Relaxed structures: Cs2KIrH6

Films of Cs2KIrH6 with (110) faces were cut to different thicknesses. Each has the bulk's composition, and bare surfaces. Indices refer to the conventional cell of the ordered crystal (Fm-3m). The in-plane lattice was held at the bulk's, and all atoms relaxed.

Cs2KIrH6 (Fm-3m), relaxed in HSE06 (VASP):
{"group": "Fm-3m", "cell": {"a": 8.866}, "sites": [["Cs", "8c", 0.25, 0.25, 0.25], ["H", "24e", 0, 0, 0.3093], ["Ir", "4b", 0, 0, 0.5], ["K", "4a", 0, 0, 0]]}

The (110) surface of Cs2KIrH6 (Fm-3m), 6.2 Å film, relaxed in HSE06 (VASP):
20
Lattice="6.2688 0 0 0 8.8654 0 0 0 18.4795" pbc="T T F"
H 2.03 0 6.814
H 4.239 0 6.814
Cs 0 2 7.521
Cs 0 6.866 7.521
K 3.134 4.433 7.723
Ir 3.134 0 8.04
H 3.134 1.694 7.985
H 3.134 7.171 7.985
H 1.911 0 9.241
H 4.358 0 9.241
H 1.223 4.433 9.239
H 5.046 4.433 9.239
Ir 0 4.433 10.44
H 0 2.738 10.494
H 0 6.127 10.494
K 0 0 10.757
Cs 3.134 2.433 10.959
Cs 3.134 6.432 10.959
H 1.105 4.433 11.666
H 5.164 4.433 11.666

The (110) surface of Cs2KIrH6 (Fm-3m), 6.2 Å film, relaxed in PBEsol (GPAW):
20
Lattice="6.1777 0 0 0 8.7366 0 0 0 18.4795" pbc="T T F"
H 1.997 0 6.818
H 4.181 0 6.818
Cs 0 1.974 7.543
Cs 0 6.763 7.543
K 3.089 4.368 7.713
H 3.089 1.687 8.001
H 3.089 7.049 8.001
Ir 3.089 0 8.05
H 1.867 0 9.242
H 4.31 0 9.242
H 1.221 4.368 9.237
H 4.956 4.368 9.237
Ir 0 4.368 10.429
H 0 2.681 10.479
H 0 6.056 10.479
K 0 0 10.766
Cs 3.089 2.394 10.936
Cs 3.089 6.342 10.936
H 1.092 4.368 11.662
H 5.086 4.368 11.662

The (110) surface of Cs2KIrH6 (Fm-3m), 6.2 Å film, relaxed in r2SCAN (VASP):
20
Lattice="6.2559 0 0 0 8.8471 0 0 0 18.4795" pbc="T T F"
H 2.024 0 6.795
H 4.232 0 6.795
Cs 0 2.012 7.507
Cs 0 6.835 7.507
K 3.128 4.424 7.733
Ir 3.128 0 8.024
H 3.128 1.694 7.98
H 3.128 7.153 7.98
H 1.907 0 9.223
H 4.349 0 9.223
H 1.221 4.424 9.257
H 5.035 4.424 9.257
H 0 2.729 10.499
Ir 0 4.424 10.456
H 0 6.118 10.499
K 0 0 10.746
Cs 3.128 2.412 10.972
Cs 3.128 6.436 10.972
H 1.104 4.424 11.684
H 5.152 4.424 11.684

The (110) surface of Cs2KIrH6 (Fm-3m), 9.3 Å film, relaxed in HSE06 (VASP):
30
Lattice="6.2688 0 0 0 8.8654 0 0 0 21.571" pbc="T T F"
H 2.015 0 6.516
H 4.254 0 6.516
Cs 0 1.982 7.434
Cs 0 6.883 7.434
Ir 3.134 0 7.732
H 3.134 1.7 7.684
H 3.134 7.166 7.684
K 3.134 4.433 7.999
H 1.88 0 8.914
H 4.389 0 8.914
H 1.168 4.433 9.569
H 5.101 4.433 9.569
K 0 0 10.785
Cs 3.134 2.126 10.785
H 0 2.743 10.785
Ir 0 4.433 10.785
H 0 6.122 10.785
Cs 3.134 6.74 10.785
H 1.168 4.433 12.002
H 5.101 4.433 12.002
H 1.88 0 12.657
H 4.389 0 12.657
K 3.134 4.433 13.572
Ir 3.134 0 13.839
H 3.134 1.7 13.887
H 3.134 7.166 13.887
Cs 0 1.982 14.137
Cs 0 6.883 14.137
H 2.015 0 15.055
H 4.254 0 15.055

The (110) surface of Cs2KIrH6 (Fm-3m), 9.3 Å film, relaxed in PBEsol (GPAW):
30
Lattice="6.1777 0 0 0 8.7366 0 0 0 21.571" pbc="T T F"
H 1.978 0 6.55
H 4.2 0 6.55
Cs 0 1.968 7.494
Cs 0 6.769 7.494
H 3.089 1.691 7.713
H 3.089 7.046 7.713
Ir 3.089 0 7.769
K 3.089 4.368 8.015
H 1.84 0 8.945
H 4.338 0 8.945
H 1.164 4.368 9.576
H 5.014 4.368 9.576
K 0 0 10.785
Cs 3.089 2.103 10.785
H 0 2.685 10.785
Ir 0 4.368 10.785
H 0 6.052 10.785
Cs 3.089 6.633 10.785
H 1.164 4.368 11.995
H 5.014 4.368 11.995
H 1.84 0 12.626
H 4.338 0 12.626
K 3.089 4.368 13.556
Ir 3.089 0 13.802
H 3.089 1.691 13.858
H 3.089 7.046 13.858
Cs 0 1.968 14.077
Cs 0 6.769 14.077
H 1.978 0 15.021
H 4.2 0 15.021

The (110) surface of Cs2KIrH6 (Fm-3m), 9.3 Å film, relaxed in r2SCAN (VASP):
30
Lattice="6.2559 0 0 0 8.8471 0 0 0 21.571" pbc="T T F"
H 2.006 0 6.518
H 4.25 0 6.518
Cs 0 2.002 7.454
Cs 0 6.845 7.454
Ir 3.128 0 7.733
H 3.128 1.699 7.686
H 3.128 7.149 7.686
K 3.128 4.424 7.994
H 1.876 0 8.915
H 4.38 0 8.915
H 1.168 4.424 9.571
H 5.087 4.424 9.571
K 0 0 10.785
Cs 3.128 2.131 10.785
H 0 2.734 10.785
Ir 0 4.424 10.785
H 0 6.113 10.785
Cs 3.128 6.716 10.785
H 1.168 4.424 12
H 5.087 4.424 12
H 1.876 0 12.656
H 4.38 0 12.656
K 3.128 4.424 13.577
Ir 3.128 0 13.838
H 3.128 1.699 13.885
H 3.128 7.149 13.885
Cs 0 2.002 14.117
Cs 0 6.845 14.117
H 2.006 0 15.053
H 4.25 0 15.053

The (110) surface of Cs2KIrH6 (Fm-3m), 12.4 Å film, relaxed in HSE06 (VASP):
40
Lattice="6.2688 0 0 0 8.8654 0 0 0 24.6625" pbc="T T F"
H 2.02 0 6.596
H 4.249 0 6.596
Cs 0 1.982 7.452
Cs 0 6.884 7.452
Ir 3.134 0 7.814
H 3.134 1.697 7.761
H 3.134 7.168 7.761
K 3.134 4.433 7.887
H 1.88 0 8.999
H 4.389 0 8.999
H 1.175 4.433 9.39
H 5.094 4.433 9.39
H 0 2.742 10.595
Ir 0 4.433 10.595
H 0 6.124 10.595
K 0 0 10.824
Cs 3.134 2.169 10.835
Cs 3.134 6.696 10.835
H 1.185 4.433 11.8
H 5.084 4.433 11.8
H 1.95 0 12.863
H 4.319 0 12.863
Cs 0 2.263 13.828
K 3.134 4.433 13.838
Cs 0 6.602 13.828
Ir 3.134 0 14.067
H 3.134 1.691 14.067
H 3.134 7.175 14.067
H 1.959 0 15.273
H 4.309 0 15.273
H 1.255 4.433 15.664
H 5.014 4.433 15.664
K 0 0 16.775
Ir 0 4.433 16.849
H 0 2.735 16.901
H 0 6.13 16.901
Cs 3.134 2.451 17.21
Cs 3.134 6.415 17.21
H 1.114 4.433 18.066
H 5.154 4.433 18.066

The (110) surface of Cs2KIrH6 (Fm-3m), 12.4 Å film, relaxed in PBEsol (GPAW):
40
Lattice="6.1777 0 0 0 8.7366 0 0 0 24.6625" pbc="T T F"
H 1.985 0 6.654
H 4.193 0 6.654
Cs 0 1.963 7.529
Cs 0 6.773 7.529
H 3.089 1.689 7.823
H 3.089 7.048 7.823
Ir 3.089 0 7.877
K 3.089 4.368 7.922
H 1.839 0 9.055
H 4.338 0 9.055
H 1.171 4.368 9.418
H 5.007 4.368 9.418
H 0 2.684 10.619
Ir 0 4.368 10.617
H 0 6.053 10.619
K 0 0 10.864
Cs 3.089 2.141 10.859
Cs 3.089 6.596 10.859
H 1.177 4.368 11.819
H 5 4.368 11.819
H 1.911 0 12.843
H 4.266 0 12.843
Cs 0 2.227 13.803
K 3.089 4.368 13.799
Cs 0 6.509 13.803
Ir 3.089 0 14.045
H 3.089 1.684 14.044
H 3.089 7.052 14.044
H 1.918 0 15.245
H 4.259 0 15.245
H 1.25 4.368 15.607
H 4.928 4.368 15.607
K 0 0 16.74
H 0 2.679 16.84
Ir 0 4.368 16.786
H 0 6.057 16.84
Cs 3.089 2.405 17.134
Cs 3.089 6.331 17.134
H 1.104 4.368 18.009
H 5.074 4.368 18.009

The (110) surface of Cs2KIrH6 (Fm-3m), 12.4 Å film, relaxed in r2SCAN (VASP):
40
Lattice="6.2559 0 0 0 8.8471 0 0 0 24.6625" pbc="T T F"
H 2.013 0 6.593
H 4.243 0 6.593
Cs 0 1.998 7.454
Cs 0 6.849 7.454
Ir 3.128 0 7.812
H 3.128 1.697 7.767
H 3.128 7.15 7.767
K 3.128 4.424 7.891
H 1.876 0 8.998
H 4.38 0 8.998
H 1.176 4.424 9.398
H 5.08 4.424 9.398
H 0 2.733 10.602
Ir 0 4.424 10.601
H 0 6.114 10.602
K 0 0 10.827
Cs 3.128 2.168 10.843
Cs 3.128 6.679 10.843
H 1.183 4.424 11.807
H 5.073 4.424 11.807
H 1.945 0 12.856
H 4.311 0 12.856
Cs 0 2.256 13.82
K 3.128 4.424 13.835
Cs 0 6.592 13.82
Ir 3.128 0 14.062
H 3.128 1.691 14.06
H 3.128 7.156 14.06
H 1.952 0 15.265
H 4.304 0 15.265
H 1.252 4.424 15.665
H 5.004 4.424 15.665
K 0 0 16.771
H 0 2.727 16.896
Ir 0 4.424 16.85
H 0 6.12 16.896
Cs 3.128 2.425 17.209
Cs 3.128 6.422 17.209
H 1.115 4.424 18.07
H 5.141 4.424 18.07
